Relaxed structures: Mg2Y3In

Films of Mg2Y3In were cut with (10-10) or (11-20) faces. Each has the bulk's composition, and bare surfaces. Indices refer to the conventional cell of the ordered crystal (P-3m1). On the cubic axes of the simpler crystal in which Mg and In aren't told apart, (10-10) is of the type {211} and (11-20) is of the type {110}. The in-plane lattice was held at the bulk's, and all atoms relaxed.

Mg2Y3In (P-3m1), relaxed in SOGGA (VASP):
{"group": "P-3m1", "cell": {"a": 5.272, "c": 6.456}, "sites": [["In", "1b", 0, 0, 0.5], ["Mg", "2d", "1/3", "2/3", 0.844], ["Y", "1a", 0, 0, 0], ["Y", "2d", "1/3", "2/3", 0.3347]]}

Mg2Y3In (P-3m1), relaxed in r2SCAN+SOC (our DFT code):
{"group": "P-3m1", "cell": {"a": 5.345, "c": 6.556}, "sites": [["In", "1b", 0, 0, 0.5], ["Mg", "2d", "1/3", "2/3", 0.8478], ["Y", "1a", 0, 0, 0], ["Y", "2d", "1/3", "2/3", 0.3358]]}

The (10-10) surface of Mg2Y3In (P-3m1), 9.1 Å film, relaxed in r2SCAN (our DFT code):
12
Lattice="5.3463 0 0 0 6.5571 0 0 0 20.6193" pbc="T T F"
Mg 0 5.429 6.484
Y 0 2.182 6.657
In 2.673 3.4 7.888
Y 2.673 0.093 7.985
Y 0 4.323 9.536
Mg 0 0.969 9.625
Mg 2.673 5.588 10.995
Y 2.673 2.234 11.083
Y 0 6.464 12.635
In 0 3.157 12.731
Y 2.673 4.375 13.963
Mg 2.673 1.128 14.135

The (10-10) surface of Mg2Y3In (P-3m1), 9.1 Å film, relaxed in PBEsol (our DFT code):
12
Lattice="5.2786 0 0 0 6.4647 0 0 0 20.6193" pbc="T T F"
Mg 0 5.351 6.542
Y 0 2.157 6.721
In 2.639 3.382 7.925
Y 2.639 0.126 8.03
Mg 0 0.97 9.644
Y 0 4.267 9.555
Mg 2.639 5.495 10.975
Y 2.639 2.198 11.065
Y 0 6.339 12.59
In 0 3.083 12.694
Y 2.639 4.308 13.899
Mg 2.639 1.114 14.077

The (10-10) surface of Mg2Y3In (P-3m1), 9.1 Å film, relaxed in SOGGA (VASP):
12
Lattice="5.2721 0 0 0 6.4558 0 0 0 20.6193" pbc="T T F"
Mg 0 5.341 6.562
Y 0 2.153 6.717
In 2.636 3.381 7.927
Y 2.636 0.13 8.035
Mg 0 0.971 9.644
Y 0 4.257 9.559
Mg 2.636 5.485 10.975
Y 2.636 2.199 11.06
Y 0 6.326 12.585
In 0 3.074 12.692
Y 2.636 4.303 13.903
Mg 2.636 1.115 14.057

The (10-10) surface of Mg2Y3In (P-3m1), 9.1 Å film, relaxed in r2SCAN+SOC (our DFT code):
12
Lattice="5.3454 0 0 0 6.5553 0 0 0 20.6193" pbc="T T F"
Mg 0 5.428 6.482
Y 0 2.182 6.657
In 2.673 3.397 7.89
Y 2.673 0.091 7.984
Y 0 4.322 9.535
Mg 0 0.969 9.625
Mg 2.673 5.587 10.995
Y 2.673 2.233 11.084
Y 0 6.464 12.635
In 0 3.158 12.729
Y 2.673 4.374 13.963
Mg 2.673 1.128 14.137

The (11-20) surface of Mg2Y3In (P-3m1), 10.6 Å film, relaxed in r2SCAN (our DFT code):
24
Lattice="6.5571 0 0 0 9.2601 0 0 0 20.9183" pbc="T T F"
Mg 0.974 1.47 6.352
Y 0 4.63 6.398
Mg 5.583 7.79 6.352
Y 4.251 1.571 6.513
Y 2.306 7.69 6.513
In 3.279 4.63 6.581
Y 0 0 9.121
Mg 5.485 3.134 9.083
Mg 1.072 6.126 9.083
In 3.279 0 9.219
Y 2.128 3.042 9.169
Y 4.429 6.218 9.169
Y 4.429 1.588 11.749
In 3.279 4.63 11.7
Y 2.128 7.672 11.749
Mg 1.072 1.496 11.836
Y 0 4.63 11.797
Mg 5.485 7.764 11.836
In 3.279 0 14.337
Y 2.306 3.059 14.405
Y 4.251 6.201 14.405
Y 0 0 14.52
Mg 5.583 3.16 14.567
Mg 0.974 6.1 14.567

The (11-20) surface of Mg2Y3In (P-3m1), 10.6 Å film, relaxed in PBEsol (our DFT code):
24
Lattice="6.4647 0 0 0 9.1429 0 0 0 20.9183" pbc="T T F"
Mg 0.986 1.469 6.374
Mg 5.479 7.674 6.374
Y 0 4.571 6.477
Y 4.204 1.547 6.594
In 3.232 4.571 6.632
Y 2.26 7.596 6.594
Y 0 0 9.129
Mg 5.395 3.097 9.122
Mg 1.07 6.046 9.122
In 3.232 0 9.25
Y 2.091 2.998 9.179
Y 4.374 6.145 9.179
Y 4.374 1.573 11.74
In 3.232 4.571 11.669
Y 2.091 7.57 11.74
Mg 1.07 1.474 11.796
Y 0 4.571 11.79
Mg 5.395 7.669 11.796
In 3.232 0 14.286
Y 2.26 3.025 14.324
Y 4.204 6.118 14.324
Y 0 0 14.442
Mg 5.479 3.103 14.545
Mg 0.986 6.04 14.545

The (11-20) surface of Mg2Y3In (P-3m1), 10.6 Å film, relaxed in SOGGA (VASP):
24
Lattice="6.4558 0 0 0 9.1315 0 0 0 20.9183" pbc="T T F"
Mg 0.987 1.47 6.399
Mg 5.469 7.662 6.399
Y 0 4.566 6.472
Y 4.2 1.546 6.586
In 3.228 4.566 6.641
Y 2.256 7.586 6.586
Y 0 0 9.137
Mg 5.384 3.092 9.114
Mg 1.071 6.039 9.114
In 3.228 0 9.239
Y 2.09 2.997 9.186
Y 4.365 6.135 9.186
Y 4.365 1.569 11.732
In 3.228 4.566 11.68
Y 2.09 7.562 11.732
Mg 1.071 1.474 11.804
Y 0 4.566 11.781
Mg 5.384 7.658 11.804
In 3.228 0 14.277
Y 2.256 3.02 14.332
Y 4.2 6.112 14.332
Y 0 0 14.446
Mg 5.469 3.096 14.519
Mg 0.987 6.036 14.519

The (11-20) surface of Mg2Y3In (P-3m1), 10.6 Å film, relaxed in r2SCAN+SOC (our DFT code):
24
Lattice="6.5553 0 0 0 9.2585 0 0 0 20.9183" pbc="T T F"
Mg 0.972 1.469 6.352
Y 0 4.629 6.397
Mg 5.583 7.789 6.352
Y 4.248 1.57 6.514
Y 2.307 7.688 6.514
In 3.278 4.629 6.585
Y 0 0 9.121
Mg 5.484 3.133 9.082
Mg 1.071 6.125 9.082
In 3.278 0 9.219
Y 2.128 3.041 9.169
Y 4.428 6.217 9.169
Y 4.428 1.588 11.749
In 3.278 4.629 11.699
Y 2.128 7.671 11.749
Mg 1.071 1.496 11.836
Y 0 4.629 11.797
Mg 5.484 7.763 11.836
In 3.278 0 14.334
Y 2.307 3.059 14.404
Y 4.248 6.2 14.404
Y 0 0 14.521
Mg 5.583 3.16 14.567
Mg 0.972 6.099 14.567
